Relaxed structures: CaMg2PAs

One point defect at a time was put into CaMg2PAs: Mg vacancy (next to 1 As and 3 P); Ca interstitial; As interstitial. The perfect cell has 30 atoms. Its lattice was held, and the atoms relaxed.

A neutral Mg vacancy (next to 1 As and 3 P) in CaMg2PAs (P3m1), 30-atom cell, spin-polarized, relaxed in r2SCAN (VASP):
{"group": "P31m", "cell": {"a": 7.424, "c": 14.074}, "sites": [["As", "1a", 0, 0, 0.1286], ["As", "1a", 0, 0, 0.6123], ["As", "2b", "1/3", "2/3", 0.125], ["As", "2b", "1/3", "2/3", 0.6311], ["Ca", "3c", 0, 0.3205, 0.9928], ["Ca", "3c", 0, 0.3378, 0.5006], ["Mg", "1a", 0, 0, 0.3235], ["Mg", "2b", "1/3", "2/3", 0.3197], ["Mg", "2b", "1/3", "2/3", 0.8243], ["Mg", "3c", 0, 0.6646, 0.1854], ["Mg", "3c", 0, 0.6893, 0.6977], ["P", "3c", 0, 0.6542, 0.8789], ["P", "3c", 0, 0.6651, 0.3733]]}

A neutral Mg vacancy (next to 1 As and 3 P) in CaMg2PAs (P3m1), 30-atom cell, spin-polarized, relaxed in PBEsol (VASP):
{"group": "P31m", "cell": {"a": 7.407, "c": 13.912}, "sites": [["As", "1a", 0, 0, 0.3918], ["As", "1a", 0, 0, 0.8731], ["As", "2b", "1/3", "2/3", 0.3705], ["As", "2b", "1/3", "2/3", 0.8779], ["Ca", "3c", 0, 0.6604, 0.4993], ["Ca", "3c", 0, 0.68, 0.0082], ["Mg", "1a", 0, 0, 0.6751], ["Mg", "2b", "1/3", "2/3", 0.1741], ["Mg", "2b", "1/3", "2/3", 0.6798], ["Mg", "3c", 0, 0.3094, 0.3022], ["Mg", "3c", 0, 0.3354, 0.8155], ["P", "3c", 0, 0.3348, 0.6245], ["P", "3c", 0, 0.3446, 0.1186]]}

A neutral Ca interstitial in CaMg2PAs (P3m1), 30-atom cell, spin-polarized, relaxed in r2SCAN (VASP):
{"group": "P31m", "cell": {"a": 7.424, "c": 14.074}, "sites": [["As", "3c", 0, 0.666, 0.1278], ["As", "3c", 0, 0.6825, 0.6292], ["Ca", "1a", 0, 0, 0.0055], ["Ca", "1a", 0, 0, 0.4937], ["Ca", "1a", 0, 0, 0.7549], ["Ca", "2b", "1/3", "2/3", 0.004], ["Ca", "2b", "1/3", "2/3", 0.4967], ["Mg", "3c", 0, 0.3332, 0.1877], ["Mg", "3c", 0, 0.3622, 0.6814], ["Mg", "3c", 0, 0.6386, 0.8305], ["Mg", "3c", 0, 0.6665, 0.3214], ["P", "3c", 0, 0.3179, 0.8718], ["P", "3c", 0, 0.3338, 0.3744]]}

A neutral Ca interstitial in CaMg2PAs (P3m1), 30-atom cell, spin-polarized, relaxed in PBEsol (VASP):
{"group": "P31m", "cell": {"a": 7.407, "c": 13.912}, "sites": [["As", "3c", 0, 0.3161, 0.3729], ["As", "3c", 0, 0.3341, 0.8746], ["Ca", "1a", 0, 0, 0.2454], ["Ca", "1a", 0, 0, 0.5067], ["Ca", "1a", 0, 0, 0.9947], ["Ca", "2b", "1/3", "2/3", 0.503], ["Ca", "2b", "1/3", "2/3", 0.9965], ["Mg", "3c", 0, 0.3337, 0.6779], ["Mg", "3c", 0, 0.3616, 0.1686], ["Mg", "3c", 0, 0.637, 0.3189], ["Mg", "3c", 0, 0.6669, 0.8127], ["P", "3c", 0, 0.6661, 0.6235], ["P", "3c", 0, 0.6835, 0.1264]]}

A neutral As interstitial in CaMg2PAs (P3m1), 30-atom cell, spin-polarized, relaxed in r2SCAN (VASP):
31
Lattice="6.4298 3.7122 0 6.4298 -3.7122 0 0 0 -14.0737" pbc="T T T"
As 10.785 0.542 -13.784
P 8.639 -2.434 -12.274
P 6.502 1.278 -12.274
P 4.356 -2.017 -11.836
Mg 10.785 -1.125 -11.607
Mg 2.09 -1.148 -11.41
Mg 6.622 -1.148 -11.41
Mg 2.239 1.257 -9.617
Mg 6.472 1.257 -9.617
Mg 4.356 -2.413 -9.408
As 4.356 2.499 -8.842
As 2.163 -1.201 -8.73
As 6.548 -1.201 -8.73
Ca 0.066 -0.022 -7.029
Ca 4.356 0.008 -7.036
Ca 8.645 -0.022 -7.029
P 2.207 1.183 -5.37
P 6.504 1.183 -5.37
P 10.785 1.166 -5.351
Mg 6.481 -1.302 -4.635
Mg 4.356 2.394 -4.612
Mg 8.66 2.41 -4.635
Mg 2.21 1.142 -2.792
Mg 6.502 1.142 -2.792
Mg 10.785 1.067 -2.684
As 6.468 -1.356 -1.976
As 4.356 2.275 -1.954
As 8.673 2.356 -1.976
Ca 0.497 -0.161 -0.133
Ca 8.214 -0.161 -0.133
Ca 4.356 -0.024 -0.052

A neutral As interstitial in CaMg2PAs (P3m1), 30-atom cell, spin-polarized, relaxed in PBEsol (VASP):
31
Lattice="6.4146 3.7035 0 6.4146 -3.7035 0 0 0 -13.9119" pbc="T T T"
As 10.76 0.49 -13.748
P 2.223 1.281 -12.146
P 6.468 1.281 -12.146
P 4.345 -2.044 -11.744
Mg 10.76 -1.079 -11.485
Mg 2.092 -1.157 -11.282
Mg 6.599 -1.157 -11.282
Mg 2.242 1.249 -9.499
Mg 6.449 1.249 -9.499
Mg 4.345 -2.408 -9.299
As 4.345 2.492 -8.694
As 2.157 -1.206 -8.595
As 6.534 -1.206 -8.595
Ca 4.345 0.006 -6.955
Ca 0.063 -0.02 -6.949
Ca 8.628 -0.02 -6.949
P 2.201 1.186 -5.336
P 6.49 1.186 -5.336
P 10.76 1.17 -5.323
Mg 6.467 -1.289 -4.593
Mg 4.345 2.389 -4.576
Mg 8.639 2.414 -4.593
Mg 2.192 1.146 -2.747
Mg 6.499 1.146 -2.747
Mg 10.76 1.069 -2.675
As 6.444 -1.348 -1.918
As 4.345 2.267 -1.901
As 8.661 2.356 -1.918
Ca 0.517 -0.145 -0.095
Ca 8.174 -0.145 -0.095
Ca 4.345 -0.041 -0.022
